Relaxed structures: Hf4BN2

One point defect at a time was put into Hf4BN2: Hf vacancy (next to 2 B and 3 N); H interstitial. The perfect cell has 42 atoms. Its lattice was held, and the atoms relaxed.

Hf4BN2 (Cmcm), relaxed in r2SCAN:
{"group": "Cmcm", "cell": {"a": 3.274, "b": 10.56, "c": 11.01}, "sites": [["B", "4c", 0, 0.108, 0.25], ["Hf", "4a", 0, 0, 0], ["Hf", "4c", 0, 0.4436, 0.25], ["Hf", "8f", 0, 0.272, 0.6165], ["N", "8f", 0, 0.3647, 0.0636]]}

Hf4BN2 (Cmcm), relaxed in PBEsol:
{"group": "Cmcm", "cell": {"a": 3.248, "b": 10.503, "c": 10.954}, "sites": [["B", "4c", 0, 0.1087, 0.25], ["Hf", "4a", 0, 0, 0], ["Hf", "4c", 0, 0.444, 0.25], ["Hf", "8f", 0, 0.2714, 0.6164], ["N", "8f", 0, 0.3645, 0.0636]]}

A neutral Hf vacancy (next to 2 B and 3 N) in Hf4BN2 (Cmcm), 42-atom cell, relaxed in r2SCAN:
41
Lattice="4.9111 -5.2801 0 -4.9111 -5.2801 0 0 0 -11.0103" pbc="T T T"
N -3.274 -6.775 -10.408
N -0.003 -6.734 -10.316
N 3.277 -6.734 -10.316
Hf -1.638 -8.176 -9.733
Hf 1.637 -8.181 -9.725
Hf 0.001 -2.896 -9.733
Hf 0.01 -5.884 -8.262
Hf 3.264 -5.884 -8.262
Hf -3.274 -5.844 -8.333
B 1.637 -4.116 -8.199
B -0.01 -9.405 -8.106
B -1.627 -4.125 -8.106
Hf 1.637 -8.091 -6.78
Hf -1.695 -8.12 -6.726
Hf 0.058 -2.84 -6.726
N -3.274 -6.64 -6.276
N -0.033 -6.68 -6.171
N 3.307 -6.68 -6.171
Hf -4.859 -5.252 -5.643
Hf -1.689 -5.252 -5.643
Hf 1.637 -5.203 -5.486
N -3.274 -3.852 -4.801
N -0.088 -3.891 -4.833
N 3.362 -3.891 -4.833
Hf -0.049 -7.69 -4.209
Hf -1.588 -2.41 -4.209
B 1.637 -6.394 -2.779
Hf -0.028 -4.688 -2.794
Hf 3.303 -4.688 -2.794
Hf -3.274 -4.709 -2.748
B -1.593 -6.366 -2.5
B -0.044 -1.086 -2.5
Hf 1.637 -2.411 -1.379
Hf 0.005 -7.723 -1.285
Hf -1.642 -2.443 -1.285
N -3.274 -3.888 -0.716
N -0.002 -3.869 -0.706
N 3.276 -3.869 -0.706
Hf -1.617 -5.336 -0.104
Hf 1.637 -5.299 -0.067
Hf -0.02 -0.055 -0.104

A neutral Hf vacancy (next to 2 B and 3 N) in Hf4BN2 (Cmcm), 42-atom cell, relaxed in PBEsol:
41
Lattice="4.872 -5.2514 0 -4.872 -5.2514 0 0 0 -10.9542" pbc="T T T"
N -3.248 -6.734 -10.348
N -0.002 -6.695 -10.262
N 3.25 -6.695 -10.262
Hf -1.625 -8.124 -9.685
Hf 1.624 -8.131 -9.676
Hf 0.001 -2.873 -9.685
Hf -3.248 -5.812 -8.287
Hf 0.01 -5.85 -8.217
Hf 3.238 -5.85 -8.217
B 1.624 -4.089 -8.151
B -0.01 -9.348 -8.083
B -1.614 -4.097 -8.083
Hf -1.679 -8.075 -6.689
Hf 1.624 -8.051 -6.741
Hf 0.055 -2.823 -6.689
N -3.248 -6.617 -6.239
N -0.028 -6.648 -6.145
N 3.276 -6.648 -6.145
Hf -4.818 -5.238 -5.587
Hf -1.678 -5.238 -5.587
Hf 1.624 -5.184 -5.463
N -0.075 -3.865 -4.805
N 3.323 -3.865 -4.805
N -3.248 -3.823 -4.775
Hf -0.047 -7.653 -4.192
Hf -1.577 -2.401 -4.192
B 1.624 -6.369 -2.755
Hf -0.021 -4.655 -2.784
Hf 3.269 -4.655 -2.784
Hf -3.248 -4.678 -2.739
B -1.58 -6.34 -2.519
B -0.044 -1.088 -2.519
Hf 1.624 -2.406 -1.362
Hf 0.006 -7.683 -1.275
Hf -1.63 -2.431 -1.275
N -3.248 -3.862 -0.713
N 0.001 -3.842 -0.707
N 3.247 -3.842 -0.707
Hf -1.605 -5.302 -0.096
Hf 1.624 -5.271 -0.062
Hf -0.019 -0.051 -0.096

A neutral H interstitial in Hf4BN2 (Cmcm), 42-atom cell, relaxed in r2SCAN:
43
Lattice="4.9111 -5.2801 0 -4.9111 -5.2801 0 0 0 -11.0103" pbc="T T T"
Hf -1.636 -5.298 -10.995
Hf 1.637 -5.302 -10.975
Hf -0.001 -0.017 -10.995
N -3.274 -6.718 -10.271
N 0 -6.727 -10.284
N 3.275 -6.727 -10.284
Hf -1.634 -8.176 -9.7
Hf 1.637 -8.178 -9.703
Hf -0.003 -2.896 -9.7
B -0.001 -9.439 -8.233
Hf -3.274 -5.894 -8.233
Hf -0.001 -5.897 -8.233
Hf 3.275 -5.897 -8.233
B -1.636 -4.159 -8.233
B 1.637 -4.166 -8.233
Hf -1.634 -8.176 -6.767
Hf 1.637 -8.178 -6.764
Hf -0.003 -2.896 -6.767
N -3.274 -6.717 -6.196
N 0 -6.727 -6.183
N 3.275 -6.727 -6.183
Hf -1.636 -5.297 -5.472
Hf 1.637 -5.301 -5.493
Hf -0.001 -0.017 -5.472
N -3.274 -3.862 -4.783
N 0.009 -3.868 -4.773
N 3.265 -3.868 -4.773
Hf -0.002 -7.694 -4.199
Hf -1.635 -2.414 -4.199
Hf 1.637 -2.389 -4.228
B -1.651 -6.44 -2.728
B 1.637 -6.42 -2.728
Hf -3.274 -4.695 -2.728
Hf -0.031 -4.726 -2.728
Hf 3.305 -4.726 -2.728
H 1.637 -3.647 -2.728
B 0.014 -1.16 -2.728
Hf -0.002 -7.694 -1.258
Hf -1.635 -2.414 -1.258
Hf 1.637 -2.389 -1.229
N -3.274 -3.862 -0.674
N 0.009 -3.868 -0.684
N 3.265 -3.868 -0.684

A neutral H interstitial in Hf4BN2 (Cmcm), 42-atom cell, relaxed in PBEsol:
43
Lattice="4.872 -5.2514 0 -4.872 -5.2514 0 0 0 -10.9542" pbc="T T T"
Hf -1.623 -5.268 -10.938
Hf 1.624 -5.271 -10.921
Hf -0.001 -0.017 -10.938
N -3.248 -6.68 -10.218
N 0 -6.692 -10.232
N 3.248 -6.692 -10.232
Hf -1.622 -8.122 -9.652
Hf 1.624 -8.125 -9.654
Hf -0.002 -2.871 -9.652
B -0.001 -9.378 -8.192
Hf -3.248 -5.856 -8.191
Hf 0 -5.861 -8.191
Hf 3.248 -5.861 -8.191
B -1.623 -4.127 -8.192
B 1.624 -4.135 -8.192
Hf -1.622 -8.122 -6.731
Hf 1.624 -8.125 -6.729
Hf -0.002 -2.871 -6.731
N -3.248 -6.68 -6.165
N 0 -6.692 -6.152
N 3.248 -6.692 -6.152
Hf 1.624 -5.272 -5.462
Hf -1.623 -5.269 -5.445
Hf -0.001 -0.017 -5.445
N -3.248 -3.84 -4.757
N 0.005 -3.844 -4.75
N 3.243 -3.844 -4.75
Hf -0.001 -7.66 -4.178
Hf -1.623 -2.409 -4.178
Hf 1.624 -2.39 -4.207
B -1.639 -6.414 -2.715
B 1.624 -6.393 -2.715
Hf -3.248 -4.674 -2.714
Hf -0.031 -4.702 -2.714
Hf 3.279 -4.702 -2.714
H 1.624 -3.639 -2.714
B 0.015 -1.163 -2.715
Hf -0.001 -7.66 -1.251
Hf -1.623 -2.408 -1.251
Hf 1.624 -2.39 -1.222
N -3.248 -3.839 -0.672
N 0.005 -3.844 -0.679
N 3.243 -3.844 -0.679
